Cubic Ba2MnReO6 from first principles

The starting structure is Materials Project mp-20813.

VASP relaxed the atoms and the lattice in PBE+U, with PBE PAW potentials (O, Mn_pv, Ba_sv_GW, Re), a 520 eV cutoff, Gaussian smearing of 0.05 eV, U = 3.9 eV on Mn d and 5×5×5 k-points along the computed cell's own vectors. r2SCAN was run once at that geometry, with no U, from the same starting spins. The spins are collinear and spin–orbit coupling is left out, so no moment has an orbital part. An atom's moment is the part within a sphere round it, so the atoms' moments needn't add up to the cell's. In a test, such moments on V to Ni lay typically 0.2 to 0.4 μB from measured ordered moments. In a test, a search of spin orders like the one below ended with antiparallel spins for three in four known antiferromagnets, and with parallel ones for seven in eight ferromagnets.

Computing times, on virtual CPUs of a shared Intel Xeon server
Method | k-points | Work | Runs | Total CPU time
PBE+U (VASP) | 5×5×5 | 1 cell of 10 atoms, relaxed | 6 | 3.4 h
r2SCAN (VASP) | 5×5×5 | 1 cell of 10 atoms, fixed geometry | 1 | 15 min
A total includes any relaxation, mostly from another method's geometry, and further runs for band edges, spin states, other properties or references, whose cells and meshes can differ.

In a metal, r2SCAN tends to overstate moments. The PBE+U formation energy is against the pure elements, each relaxed by the same method but with no U on Mn. It includes the fitted corrections of Wang et al. (2021) that the Materials Project uses: −0.687 eV for each O and −1.668 eV for each Mn. In a test on known compounds, such values lay typically 0.05 eV per atom from measured enthalpies, and over 0.18 in one case of ten. It doesn't show whether the crystal is stable against other compounds.

The crystal is cubic (Fm-3m). Its 10-atom cell in JSON:
{"lattice_angstrom": [[0.0, 4.1296, 4.1296], [4.1296, 0.0, 4.1296], [4.1296, 4.1296, 0.0]], "species": ["O", "O", "O", "O", "O", "O", "Mn", "Ba", "Ba", "Re"], "fractional": [[0.7356, 0.2644, 0.7356], [0.2644, 0.2644, 0.7356], [0.7356, 0.7356, 0.2644], [0.7356, 0.2644, 0.2644], [0.2644, 0.7356, 0.2644], [0.2644, 0.7356, 0.7356], [0.0, 0.0, 0.0], [0.25, 0.25, 0.25], [0.75, 0.75, 0.75], [0.5, 0.5, 0.5]]}

Spin moments in μB, in the same order of atoms:
PBE+U: 0.00 0.00 0.00 0.00 0.00 0.00 4.56 −0.01 −0.01 −0.63
r2SCAN: 0.04 0.04 0.04 0.04 0.04 0.04 4.47 0.00 0.00 0.58

Property | Method and value
Net spin moment of the 10-atom cell | PBE+U gives 4.00 μB, r2SCAN gives 5.53 μB
Formation energy | PBE+U gives −2.662 eV/atom
Volume | PBE+U gives 14.09 Å³ per atom

In PBE+U the state given has antiparallel spins that don't cancel, and no gap or one of under 0.1 eV. Its spins started with sizes of 5 μB on Mn and 1 μB on Re. The crystal was first relaxed from a start with parallel spins, and two other patterns of signs were then tried at that geometry. The first state is the one given. The nearest other had antiparallel spins that cancel, and lay 40 meV per atom of Mn or Re above it. An order that wasn't tried may lie lower. The relaxation kept the symmetry of the atoms and their starting spins. Any distortions of under 0.02 Å were then averaged out. r2SCAN reached another spin state than PBE+U did.

The measured lattice constant a is 8.181 Å (quoted by Park et al., 2007), while PBE+U gives 8.259 Å. The measured saturation moment per atom is 0.391 μB (quoted by Park et al., 2007; it includes the orbital moment), while PBE+U gives 0.40 μB.